Relaxed structures: In2B2N3P

In In2B2N3P, every In atom was replaced by Al, Ga or Sb. Each began in the structure of In2B2N3P, and the atoms and the lattice relaxed within its symmetry.

In2B2N3P (R3m), unstable to distortion according to a learned potential, relaxed in rev-vdW-DF2 (VASP):
{"group": "R3m", "cell": {"a": 2.873, "c": 39.585}, "sites": [["B", "3a", 0, 0, 0.2587], ["B", "3a", 0, 0, 0.978], ["In", "3a", 0, 0, 0.5234], ["In", "3a", 0, 0, 0.7131], ["N", "3a", 0, 0, 0.2214], ["N", "3a", 0, 0, 0.6568], ["N", "3a", 0, 0, 0.9391], ["P", "3a", 0, 0, 0.4597]]}

Al2B2N3P (R3m), unstable to distortion according to a learned potential, relaxed in r2SCAN+rVV10 (VASP):
{"group": "R3m", "cell": {"a": 2.734, "c": 36.999}, "sites": [["Al", "3a", 0, 0, 0.5273], ["Al", "3a", 0, 0, 0.7116], ["B", "3a", 0, 0, 0.2565], ["B", "3a", 0, 0, 0.9792], ["N", "3a", 0, 0, 0.2152], ["N", "3a", 0, 0, 0.6597], ["N", "3a", 0, 0, 0.9374], ["P", "3a", 0, 0, 0.4631]]}

Al2B2N3P (R3m), unstable to distortion according to a learned potential, relaxed in rev-vdW-DF2 (VASP):
{"group": "R3m", "cell": {"a": 2.742, "c": 36.861}, "sites": [["Al", "3a", 0, 0, 0.2874], ["Al", "3a", 0, 0, 0.4733], ["B", "3a", 0, 0, 0.0204], ["B", "3a", 0, 0, 0.7434], ["N", "3a", 0, 0, 0.0624], ["N", "3a", 0, 0, 0.3399], ["N", "3a", 0, 0, 0.7849], ["P", "3a", 0, 0, 0.5382]]}

Ga2B2N3P (R3m), unstable to distortion according to a learned potential, relaxed in r2SCAN+rVV10 (VASP):
{"group": "R3m", "cell": {"a": 2.741, "c": 37.779}, "sites": [["B", "3a", 0, 0, 0.2569], ["B", "3a", 0, 0, 0.9786], ["Ga", "3a", 0, 0, 0.5259], ["Ga", "3a", 0, 0, 0.711], ["N", "3a", 0, 0, 0.2171], ["N", "3a", 0, 0, 0.6584], ["N", "3a", 0, 0, 0.9377], ["P", "3a", 0, 0, 0.4644]]}

Ga2B2N3P (R3m), unstable to distortion according to a learned potential, relaxed in rev-vdW-DF2 (VASP):
{"group": "R3m", "cell": {"a": 2.748, "c": 37.855}, "sites": [["B", "3a", 0, 0, 0.0212], ["B", "3a", 0, 0, 0.7429], ["Ga", "3a", 0, 0, 0.2884], ["Ga", "3a", 0, 0, 0.4745], ["N", "3a", 0, 0, 0.0623], ["N", "3a", 0, 0, 0.3416], ["N", "3a", 0, 0, 0.7828], ["P", "3a", 0, 0, 0.5362]]}

Sb2B2N3P (R3m), unstable to distortion according to a learned potential, relaxed in rev-vdW-DF2 (VASP):
{"group": "R3m", "cell": {"a": 2.872, "c": 41.303}, "sites": [["B", "3a", 0, 0, 0.262], ["B", "3a", 0, 0, 0.9786], ["N", "3a", 0, 0, 0.2258], ["N", "3a", 0, 0, 0.6572], ["N", "3a", 0, 0, 0.9415], ["P", "3a", 0, 0, 0.4471], ["Sb", "3a", 0, 0, 0.5262], ["Sb", "3a", 0, 0, 0.7116]]}

Ga2B2N3P (R3m), held on the lattice of In2B2N3P, relaxed in r2SCAN+rVV10 (VASP):
{"group": "R3m", "cell": {"a": 2.871, "c": 39.557}, "sites": [["B", "3a", 0, 0, 0.0244], ["B", "3a", 0, 0, 0.7434], ["Ga", "3a", 0, 0, 0.2949], ["Ga", "3a", 0, 0, 0.4695], ["N", "3a", 0, 0, 0.063], ["N", "3a", 0, 0, 0.3449], ["N", "3a", 0, 0, 0.7812], ["P", "3a", 0, 0, 0.5288]]}

Ga2B2N3P (R3m), held on the lattice of In2B2N3P, relaxed in rev-vdW-DF2 (VASP):
{"group": "R3m", "cell": {"a": 2.873, "c": 39.585}, "sites": [["B", "3a", 0, 0, 0.2567], ["B", "3a", 0, 0, 0.9758], ["Ga", "3a", 0, 0, 0.5301], ["Ga", "3a", 0, 0, 0.7057], ["N", "3a", 0, 0, 0.2188], ["N", "3a", 0, 0, 0.6552], ["N", "3a", 0, 0, 0.9371], ["P", "3a", 0, 0, 0.4706]]}
